Crystal record: PbSi3Ge4 (R3m)

This crystal was modelled from SnSi3Ge4 (R3m; itself made from SiGe by substitution) by replacing Sn by Pb.

We optimised the atoms and lattice with plane-wave PBE in VASP, keeping the symmetry. For comparison we relaxed it with the machine-learned potential PET-OMat-S.

Computing times, on virtual CPUs of a shared server
Method | k-points | One run
PBE (VASP) | 10×10×10 | 8.2 min on 16 CPUs
PET-OMat-S | n/a | under 1 s on 1 CPU
One run is the wall time to compute the 8-atom cell from scratch, at fixed geometry with those k-points, plus any analysis of its bands, orbitals and charges, which differs between methods.

The density of states is a broadened average over interpolated bands, and can be 20% or more from the value at the Fermi level itself.

The crystal is trigonal (R3m). Its primitive cell in JSON:
{"lattice_angstrom": [[2.0368, 1.1759, 13.6008], [-2.0368, 1.1759, 13.6008], [0.0, -2.3519, 13.6008]], "species": ["Si", "Si", "Si", "Ge", "Ge", "Ge", "Ge", "Pb"], "fractional": [[0.2454, 0.2454, 0.2454], [0.5, 0.5, 0.5], [0.7548, 0.7548, 0.7548], [0.3043, 0.3043, 0.3043], [0.5598, 0.5598, 0.5598], [0.8145, 0.8145, 0.8145], [0.0696, 0.0696, 0.0696], [0.0015, 0.0015, 0.0015]]}

At 0 K, PET-OMat-S finds no imaginary vibration at the zone centre. In PBE it is unstable against its elements.

Property | PBE | PET-OMat-S
Formation energy (eV/atom) | 0.156 | 0.152
Volume per atom (Å³) | 24.43 | 24.39
Bulk modulus (GPa) | n/a | 56
Density of states at E_F (states/eV per atom) | 0.15 | n/a

It has no band gap in PBE. The tight-binding model GFN1-xTB has no result, as it failed a test of convergence.